Computed properties of Hf5ScRu4Ni2 (I4/mmm)

This crystal was derived from Sc3Ru2Ni (P4/mmm) by replacing 83.3% of the Sc by Hf in an ordered pattern.

How was it computed?
Structure relaxed by PBEsol in a DFT program. Relaxed separately: the hybrid HSE06 and the machine-learned potential MACE-MPA-0.

Computing times, on virtual CPUs of a shared AMD EPYC server
Method | k-points | One run
PBEsol | 8×8×8 | 1.7 min on 1 CPU
r2SCAN | 8×8×8 | 1.9 min on 1 CPU
HSE06 | 8×8×8 | 3.8 min on 16 CPUs
MACE-MPA-0 | n/a | under 1 s on 1 CPU
One run is the wall time to compute the 12-atom cell from scratch, at fixed geometry with those k-points, plus any analysis of its bands, orbitals and charges, which differs between methods.

The properties listed below are for a state with no moment on Ni. HSE06 tends to make a metal's bands too wide and its moments too large, so a GGA is often nearer to measurement. The density of states is a broadened average over interpolated bands, and can be 20% or more from the value at the Fermi level itself.

Where are the atoms?
The crystal is tetragonal (I4/mmm). Its primitive cell in extended XYZ format, in Å:
12
Lattice="-3.1884 3.1884 0 -3.1884 -3.1884 0 3.1884 0 9.5094" pbc="T T T"
Hf 0 0 0
Hf 0 0 3.197
Hf -3.188 0 3.188
Hf 0 0 6.321
Hf -3.188 0 6.312
Sc -3.188 0 0
Ni -1.594 -1.594 4.755
Ni -1.594 1.594 4.755
Ru -1.594 -1.594 1.629
Ru -1.594 1.594 1.629
Ru -1.594 -1.594 7.881
Ru -1.594 1.594 7.881

What does the calculation predict?
Property | Method and value
Formation energy (eV/atom) | PBEsol gives −0.624, HSE06 gives −0.768, MACE-MPA-0 gives −0.670
Volume per atom (Å³) | PBEsol gives 16.11, HSE06 gives 16.49, MACE-MPA-0 gives 16.68
Bulk modulus (GPa) | PBEsol gives 184, MACE-MPA-0 gives 160
Density of states within 0.4 eV of E_F (states/eV per atom) | PBEsol gives 0.61, HSE06 gives 0.45

It has no band gap in PBEsol, and the states at the Fermi level are mainly Hf d and Ni d. It has none in HSE06 either.

What is known of its stability?
At 0 K, PBEsol finds no imaginary vibration at the zone centre, though r2SCAN in a DFT program finds a vibration that is very soft or unstable. Its PBEsol energy of mixing from Sc3Ru2Ni and Hf3Ru2Ni in the P4/mmm structure is −12 meV/atom.